Relaxed structures: HfTiS6

In HfTiS6, every S atom was replaced by O, Se or Te. Each began in the structure of HfTiS6, and the atoms and the lattice relaxed within its symmetry.

HfTiS6 (Pm), relaxed in HSE06+D3(BJ):
{"group": "Pm", "cell": {"a": 4.953, "b": 3.461, "c": 8.686, "beta": 97.13}, "sites": [["Hf", "1a", 0.7828, 0, 0.6543], ["S", "1a", 0.2591, 0, 0.5448], ["S", "1a", 0.3789, 0, 0.1713], ["S", "1a", 0.9721, 0, 0.1757], ["S", "1b", 0.0368, 0.5, 0.8333], ["S", "1b", 0.6203, 0.5, 0.8406], ["S", "1b", 0.7353, 0.5, 0.4389], ["Ti", "1b", 0.2148, 0.5, 0.3411]]}

HfTiO6 (Pm), relaxed in rVV10:
{"group": "Pm", "cell": {"a": 4.016, "b": 3.13, "c": 7.116, "beta": 96.75}, "sites": [["Hf", "1a", 0.7826, 0, 0.6577], ["O", "1a", 0.2576, 0, 0.5368], ["O", "1a", 0.3627, 0, 0.1764], ["O", "1a", 0.999, 0, 0.1784], ["O", "1b", 0.0125, 0.5, 0.8329], ["O", "1b", 0.6317, 0.5, 0.8353], ["O", "1b", 0.7379, 0.5, 0.4451], ["Ti", "1b", 0.2159, 0.5, 0.3375]]}

HfTiO6 (Pm), relaxed in HSE06+D3(BJ):
{"group": "Pm", "cell": {"a": 3.951, "b": 3.074, "c": 7.018, "beta": 96.55}, "sites": [["Hf", "1a", 0.7814, 0, 0.6562], ["O", "1a", 0.0051, 0, 0.1818], ["O", "1a", 0.2571, 0, 0.5353], ["O", "1a", 0.3619, 0, 0.18], ["O", "1b", 0.0052, 0.5, 0.8311], ["O", "1b", 0.6342, 0.5, 0.8331], ["O", "1b", 0.7381, 0.5, 0.4443], ["Ti", "1b", 0.217, 0.5, 0.3382]]}

HfTiSe6 (Pm), relaxed in rVV10:
{"group": "Pm", "cell": {"a": 5.393, "b": 3.656, "c": 9.444, "beta": 96.7}, "sites": [["Hf", "1a", 0.7838, 0, 0.6637], ["Se", "1a", 0.2602, 0, 0.5444], ["Se", "1a", 0.399, 0, 0.17], ["Se", "1a", 0.9612, 0, 0.177], ["Se", "1b", 0.0598, 0.5, 0.83], ["Se", "1b", 0.581, 0.5, 0.8339], ["Se", "1b", 0.7375, 0.5, 0.4428], ["Ti", "1b", 0.2175, 0.5, 0.3381]]}

HfTiSe6 (Pm), relaxed in HSE06+D3(BJ):
{"group": "Pm", "cell": {"a": 5.241, "b": 3.59, "c": 9.097, "beta": 97.7}, "sites": [["Hf", "1a", 0.7847, 0, 0.6578], ["Se", "1a", 0.2596, 0, 0.5455], ["Se", "1a", 0.3868, 0, 0.1672], ["Se", "1a", 0.9505, 0, 0.1757], ["Se", "1b", 0.0592, 0.5, 0.8311], ["Se", "1b", 0.6138, 0.5, 0.8452], ["Se", "1b", 0.7333, 0.5, 0.4395], ["Ti", "1b", 0.2121, 0.5, 0.3379]]}

HfTiTe6 (Pm), relaxed in HSE06+D3(BJ):
{"group": "Pm", "cell": {"a": 5.759, "b": 3.745, "c": 9.667, "beta": 98.49}, "sites": [["Hf", "1a", 0.7912, 0, 0.6706], ["Te", "1a", 0.2624, 0, 0.5468], ["Te", "1a", 0.3996, 0, 0.1593], ["Te", "1a", 0.9293, 0, 0.168], ["Te", "1b", 0.0852, 0.5, 0.839], ["Te", "1b", 0.591, 0.5, 0.8486], ["Te", "1b", 0.7323, 0.5, 0.4392], ["Ti", "1b", 0.209, 0.5, 0.3286]]}

HfTiSe6 (Pm), held on the lattice of HfTiS6, relaxed in r2SCAN+D3(BJ):
{"group": "Pm", "cell": {"a": 5.044, "b": 3.502, "c": 8.876, "beta": 97.3}, "sites": [["Hf", "1a", 0.7897, 0, 0.6711], ["Se", "1a", 0.2618, 0, 0.5468], ["Se", "1a", 0.3964, 0, 0.1553], ["Se", "1a", 0.939, 0, 0.1657], ["Se", "1b", 0.0838, 0.5, 0.8415], ["Se", "1b", 0.5824, 0.5, 0.8503], ["Se", "1b", 0.7353, 0.5, 0.439], ["Ti", "1b", 0.2115, 0.5, 0.3304]]}

HfTiSe6 (Pm), held on the lattice of HfTiS6, relaxed in rVV10:
{"group": "Pm", "cell": {"a": 5.105, "b": 3.546, "c": 8.949, "beta": 96.88}, "sites": [["Hf", "1a", 0.7881, 0, 0.6719], ["Se", "1a", 0.2613, 0, 0.5468], ["Se", "1a", 0.4034, 0, 0.1545], ["Se", "1a", 0.9386, 0, 0.1649], ["Se", "1b", 0.0812, 0.5, 0.8423], ["Se", "1b", 0.5798, 0.5, 0.8529], ["Se", "1b", 0.7352, 0.5, 0.4382], ["Ti", "1b", 0.2124, 0.5, 0.3284]]}

HfTiSe6 (Pm), held on the lattice of HfTiS6, relaxed in HSE06+D3(BJ):
{"group": "Pm", "cell": {"a": 4.95, "b": 3.463, "c": 8.686, "beta": 97.17}, "sites": [["Hf", "1a", 0.7904, 0, 0.6732], ["Se", "1a", 0.2619, 0, 0.5468], ["Se", "1a", 0.3977, 0, 0.1516], ["Se", "1a", 0.9346, 0, 0.163], ["Se", "1b", 0.0889, 0.5, 0.8452], ["Se", "1b", 0.581, 0.5, 0.8559], ["Se", "1b", 0.7349, 0.5, 0.4368], ["Ti", "1b", 0.2105, 0.5, 0.3275]]}
